Trigonal Y2InAlO6 from first principles

Y2InAlO6 was derived from Sc2GaAlO6 (R3; itself made from Al2O3 by substitution) by replacing Ga by In, then replacing Sc by Y.

We optimised the atoms and lattice with plane-wave PBE in GPAW, keeping the symmetry. We then ran the hybrid HSE06 (VASP) on the result. For comparison we relaxed it with the machine-learned potential MACE-MPA-0 and SCAN (VASP).

Computing times, on virtual CPUs of a shared server
Method | k-points | One run
PBE (GPAW) | 6×6×6 | 2.9 min on 8 CPUs
SCAN (VASP) | 6×6×6 | not given
HSE06 (VASP) | 3×3×3 | not given
MACE-MPA-0 | n/a | under 1 s on 1 CPU
One run is the wall time to compute the 10-atom cell from scratch, at fixed geometry with those k-points, plus any analysis of its bands, orbitals and charges, which differs between methods.

The crystal is trigonal (R3). Its primitive cell in extended XYZ format, in Å:
10
Lattice="2.7455 1.5851 4.83 -2.7455 1.5851 4.83 0 -3.1703 4.83" pbc="T T T"
O -1.678 0.226 8.48
O -0.786 1.852 5.928
O 0.644 -1.567 8.48
O 1.035 1.341 8.48
O -1.211 -1.607 5.928
O 1.997 -0.245 5.928
Al 0 0 9.447
Y 0 0 2.039
Y 0 0 12.582
In 0 0 5.159

Y has 6 O at 2.19 to 2.38 Å; Al has 6 O at 1.95 to 2.02 Å; In has 6 O at 2.15 to 2.29 Å.

Property | Method and value
Band gap (eV) | PBE gives 3.48, HSE06 gives 5.04, SCAN gives 4.10
Formation energy (eV/atom) | PBE gives −2.826, MACE-MPA-0 gives −2.983
Volume per atom (Å³) | PBE gives 12.61, MACE-MPA-0 gives 12.73, SCAN gives 12.29
Bulk modulus (GPa) | MACE-MPA-0 gives 158
Harmonic-mean electron mass (m_e) | PBE gives 0.424

In PBE the gap is indirect; the valence edge is mainly O p; the conduction edge is mainly In s, O s and O p.

At 0 K, MACE-MPA-0 finds no imaginary vibration in a supercell of 80 atoms.